Crystal record: MgGe2WO5 (P3m1)

This crystal was modelled from ZnGe2SnO5 (P3m1; itself made from Ge2Sb2Te5 by substitution) by replacing Zn by Mg, then replacing Sn by Si, then replacing Si by W.

Method
The DFT code relaxed the cell in rVV10, with the DFT code's soft PAW datasets, plane waves to 420 eV, Gaussian smearing of 0.1 eV.

Computing times, on virtual CPUs of a shared Intel Xeon (Granite Rapids) server
Method | k-points | One run
rVV10 | 12×12×2 | 86 s on 1 CPU
r2SCAN | 12×12×2 | 76 s on 1 CPU
HSEsol | 7×7×1 | 2.5 min on 2 CPUs
One run is the wall time to compute the 9-atom cell from scratch, at fixed geometry with those k-points, plus any analysis of its bands, orbitals and charges, which differs between methods.

A machine-learned potential finds that this structure, once disturbed, distorts and gains at least 231 meV per atom. The density of states is a broadened average over interpolated bands, and can be 20% or more from the value at the Fermi level itself. The orbitals' densities at the program's own Fermi level add up to more than the rVV10 density of states. Two such values in three are over 10% too low, and some by half. The geometry comes from the rVV10 functional, which tends to make lattice constants too large, by up to about 3%.

Structure
The crystal is trigonal (P3m1). Its primitive cell in fractional coordinates:
a, b, c = 3.126, 3.126, 15.397 Å; α, β, γ = 90°, 90°, 120°
O 0 0 0.0315
O 0.6667 0.3333 0.777
O 0.3333 0.6667 0.28
O 0.3333 0.6667 0.5955
O 0.6667 0.3333 0.4206
Mg 0 0 0.608
Ge 0.3333 0.6667 0.8404
Ge 0.6667 0.3333 0.0946
W 0 0 0.3524

Properties
Property | rVV10
Formation energy (eV/atom) | −1.488
Volume per atom (Å³) | 14.48
Density of states at E_F (states/eV per atom) | 0.33

It has no band gap in rVV10, and the states at the Fermi level are mainly W d and O p.